Crystal record: Ir2PtGe4 (C2/m)

The starting structure is a calculated one from the Alexandria database (agm003462604).

How was it computed?
r2SCAN: meta-GGA DFT (VASP), gave the structure
PET-OMat-S: machine-learned potential, relaxed for itself

Computing times, on virtual CPUs of a shared Intel Xeon server
Method | k-points | One run
r2SCAN (VASP) | 12×12×7 | not given
r2SCAN (GPAW) | 12×12×7 | 13 min on 8 CPUs
PET-OMat-S | n/a | under 1 s on 1 CPU
One run is the wall time to compute the 7-atom cell from scratch, at fixed geometry with those k-points, plus any analysis of its bands, orbitals and charges, which differs between methods.

The density of states is a broadened average over interpolated bands, and can be 20% or more from the value at the Fermi level itself.

Where are the atoms?
The crystal is monoclinic (C2/m). Its primitive cell in extended XYZ format, in Å:
7
Lattice="6.0694 -1.8273 -0.0086 6.0694 1.8273 -0.0086 -2.537 0 5.6559" pbc="T T T"
Ge -0.174 0 4.793
Ge 9.776 0 0.846
Ge 3.076 0 3.977
Ge 6.526 0 1.662
Ir 2.315 0 1.726
Ir 7.287 0 3.913
Pt 0 0 0

What does the calculation predict?
Property | Method and value
Formation energy (eV/atom) | r2SCAN gives −0.334, PET-OMat-S gives −0.312
Volume per atom (Å³) | r2SCAN gives 17.91, PET-OMat-S gives 18.33
Bulk modulus (GPa) | PET-OMat-S gives 109
Density of states at E_F (states/eV per atom) | r2SCAN gives 0.26

It has no band gap in r2SCAN.

What is known of its stability?
At 0 K, PET-OMat-S finds no imaginary vibration in a supercell of 56 atoms.